Relaxed structures: CdZnS2

Films of CdZnS2 with (010) faces were cut to different thicknesses. Each has the bulk's composition, and bare surfaces. Indices refer to the conventional cell of the ordered crystal (Pmc21). The in-plane lattice was held at the bulk's, and all atoms relaxed.

CdZnS2 (Pmc21), relaxed in HSE06:
{"group": "Pmc2_1", "cell": {"a": 3.977, "b": 6.956, "c": 6.533}, "sites": [["Cd", "2a", 0, 0.1712, 0.0004], ["S", "2a", 0, 0.18, 0.6107], ["S", "2b", 0.5, 0.3511, 0.1432], ["Zn", "2b", 0.5, 0.338, 0.5037]]}

CdZnS2 (Pmc21), relaxed in r2SCAN+D3(BJ):
{"group": "Pmc2_1", "cell": {"a": 3.927, "b": 6.902, "c": 6.486}, "sites": [["Cd", "2a", 0, 0.1719, 0.9994], ["S", "2a", 0, 0.18, 0.6094], ["S", "2b", 0.5, 0.3536, 0.1453], ["Zn", "2b", 0.5, 0.3378, 0.5038]]}

The (010) surface of CdZnS2 (Pmc21), 6.9 Å film, relaxed in HSE06:
8
Lattice="6.5335 0 0 0 3.9767 0 0 0 17.5206" pbc="T T F"
S 4.003 0 6.321
Cd 6.299 0 7.075
Zn 3.408 1.988 7.399
S 1.042 1.988 7.834
S 4.309 1.988 9.687
Zn 0.141 1.988 10.122
Cd 3.033 0 10.445
S 0.736 0 11.199

The (010) surface of CdZnS2 (Pmc21), 6.9 Å film, relaxed in PBEsol:
8
Lattice="6.4676 0 0 0 3.9222 0 0 0 17.5206" pbc="T T F"
S 3.95 0 6.323
Cd 6.213 0 7.128
Zn 3.39 1.961 7.421
S 1.052 1.961 7.858
S 4.285 1.961 9.663
Zn 0.156 1.961 10.099
Cd 2.979 0 10.392
S 0.716 0 11.198

The (010) surface of CdZnS2 (Pmc21), 6.9 Å film, relaxed in r2SCAN:
8
Lattice="6.516 0 0 0 3.9511 0 0 0 17.5206" pbc="T T F"
S 3.981 0 6.318
Cd 6.266 0 7.109
Zn 3.406 1.976 7.404
S 1.06 1.976 7.855
S 4.318 1.976 9.666
Zn 0.148 1.976 10.117
Cd 3.008 0 10.412
S 0.723 0 11.203

The (010) surface of CdZnS2 (Pmc21), 6.9 Å film, relaxed in r2SCAN+D3(BJ):
8
Lattice="6.486 0 0 0 3.9274 0 0 0 17.5206" pbc="T T F"
S 3.961 0 6.299
Cd 6.233 0 7.115
Zn 3.391 1.964 7.396
S 1.06 1.964 7.871
S 4.303 1.964 9.649
Zn 0.148 1.964 10.125
Cd 2.99 0 10.406
S 0.718 0 11.222

The (010) surface of CdZnS2 (Pmc21), 13.8 Å film, relaxed in HSE06:
16
Lattice="6.5335 0 0 0 3.9767 0 0 0 24.3972" pbc="T T F"
S 3.917 0 6.32
Cd 6.234 0 6.971
Zn 3.368 1.988 7.438
S 0.981 1.988 7.727
S 4.261 1.988 9.688
Zn 0.078 1.988 9.925
Cd 3.344 0 10.942
S 0.789 0 10.997
S 4.056 0 13.401
Cd 0.077 0 13.455
Zn 3.344 1.988 14.473
S 0.995 1.988 14.709
S 4.247 1.988 16.67
Zn 0.101 1.988 16.959
Cd 2.967 0 17.427
S 0.651 0 18.077

The (010) surface of CdZnS2 (Pmc21), 13.8 Å film, relaxed in PBEsol:
16
Lattice="6.4676 0 0 0 3.9222 0 0 0 24.3972" pbc="T T F"
S 3.864 0 6.362
Cd 6.148 0 7.07
Zn 3.344 1.961 7.493
S 0.992 1.961 7.789
S 4.228 1.961 9.703
Zn 0.082 1.961 9.948
S 0.778 0 11.013
Cd 3.305 0 10.953
Cd 0.071 0 13.444
S 4.012 0 13.384
Zn 3.316 1.961 14.449
S 0.994 1.961 14.694
S 4.225 1.961 16.608
Zn 0.111 1.961 16.904
Cd 2.914 0 17.328
S 0.63 0 18.035

The (010) surface of CdZnS2 (Pmc21), 13.8 Å film, relaxed in r2SCAN:
16
Lattice="6.516 0 0 0 3.9511 0 0 0 24.3972" pbc="T T F"
S 3.894 0 6.326
Cd 6.2 0 7.014
Zn 3.36 1.976 7.449
S 0.996 1.976 7.758
S 4.265 1.976 9.676
Zn 0.082 1.976 9.931
Cd 3.332 0 10.937
S 0.78 0 11.002
S 4.038 0 13.395
Cd 0.074 0 13.46
Zn 3.34 1.976 14.466
S 1.007 1.976 14.721
S 4.254 1.976 16.639
Zn 0.102 1.976 16.949
Cd 2.942 0 17.383
S 0.636 0 18.071

The (010) surface of CdZnS2 (Pmc21), 13.8 Å film, relaxed in r2SCAN+D3(BJ):
16
Lattice="6.486 0 0 0 3.9274 0 0 0 24.3972" pbc="T T F"
S 3.873 0 6.326
Cd 6.169 0 7.035
Zn 3.347 1.964 7.458
S 0.997 1.964 7.785
S 4.247 1.964 9.676
Zn 0.082 1.964 9.948
Cd 3.314 0 10.935
S 0.775 0 11.017
S 4.018 0 13.38
Cd 0.071 0 13.462
Zn 3.325 1.964 14.45
S 1.004 1.964 14.721
S 4.24 1.964 16.612
Zn 0.104 1.964 16.939
Cd 2.926 0 17.362
S 0.63 0 18.071

The (010) surface of CdZnS2 (Pmc21), 20.6 Å film, relaxed in HSE06:
24
Lattice="6.5335 0 0 0 3.9767 0 0 0 31.2739" pbc="T T F"
S 3.893 0 6.287
Cd 6.213 0 6.923
Zn 3.347 1.988 7.408
S 0.958 1.988 7.678
S 4.238 1.988 9.659
Zn 0.055 1.988 9.872
S 0.772 0 10.939
Cd 3.331 0 10.924
Cd 0.039 0 13.381
S 4.028 0 13.385
Zn 3.336 1.988 14.488
S 0.981 1.988 14.621
S 4.248 1.988 16.653
Zn 0.069 1.988 16.786
S 0.761 0 17.889
Cd 3.306 0 17.893
S 4.039 0 20.335
Cd 0.064 0 20.35
Zn 3.322 1.988 21.402
S 0.971 1.988 21.615
S 4.225 1.988 23.596
Zn 0.081 1.988 23.866
Cd 2.946 0 24.351
S 0.626 0 24.987

The (010) surface of CdZnS2 (Pmc21), 20.6 Å film, relaxed in PBEsol:
24
Lattice="6.4676 0 0 0 3.9222 0 0 0 31.2739" pbc="T T F"
S 3.839 0 6.369
Cd 6.127 0 7.061
Zn 3.324 1.961 7.502
S 0.969 1.961 7.778
S 4.205 1.961 9.714
Zn 0.06 1.961 9.935
S 0.762 0 10.994
Cd 3.292 0 10.975
Cd 0.033 0 13.409
S 3.983 0 13.411
Zn 3.303 1.961 14.499
S 0.98 1.961 14.643
S 4.214 1.961 16.631
Zn 0.069 1.961 16.775
S 0.749 0 17.863
Cd 3.266 0 17.864
Cd 0.058 0 20.299
S 3.996 0 20.28
Zn 3.293 1.961 21.339
S 0.971 1.961 21.56
S 4.203 1.961 23.496
Zn 0.09 1.961 23.771
Cd 2.893 0 24.213
S 0.605 0 24.905

The (010) surface of CdZnS2 (Pmc21), 20.6 Å film, relaxed in r2SCAN:
24
Lattice="6.516 0 0 0 3.9511 0 0 0 31.2739" pbc="T T F"
S 3.869 0 6.304
Cd 6.18 0 6.975
Zn 3.34 1.976 7.429
S 0.974 1.976 7.717
S 4.241 1.976 9.657
Zn 0.06 1.976 9.887
Cd 3.319 0 10.931
S 0.764 0 10.953
Cd 0.034 0 13.393
S 4.009 0 13.392
Zn 3.327 1.976 14.491
S 0.991 1.976 14.64
S 4.249 1.976 16.634
Zn 0.069 1.976 16.783
S 0.751 0 17.882
Cd 3.292 0 17.881
Cd 0.061 0 20.343
S 4.022 0 20.321
Zn 3.318 1.976 21.387
S 0.983 1.976 21.617
S 4.232 1.976 23.557
Zn 0.082 1.976 23.845
Cd 2.922 0 24.299
S 0.611 0 24.97

The (010) surface of CdZnS2 (Pmc21), 20.6 Å film, relaxed in r2SCAN+D3(BJ):
24
Lattice="6.486 0 0 0 3.9274 0 0 0 31.2739" pbc="T T F"
S 3.848 0 6.321
Cd 6.148 0 7.012
Zn 3.326 1.964 7.456
S 0.974 1.964 7.76
S 4.223 1.964 9.675
Zn 0.06 1.964 9.919
Cd 3.301 0 10.947
S 0.76 0 10.983
Cd 0.032 0 13.41
S 3.989 0 13.395
Zn 3.313 1.964 14.49
S 0.989 1.964 14.651
S 4.232 1.964 16.623
Zn 0.07 1.964 16.784
S 0.746 0 17.879
Cd 3.275 0 17.864
Cd 0.058 0 20.327
S 4.003 0 20.291
Zn 3.303 1.964 21.355
S 0.98 1.964 21.599
S 4.217 1.964 23.514
Zn 0.083 1.964 23.818
Cd 2.905 0 24.262
S 0.605 0 24.953
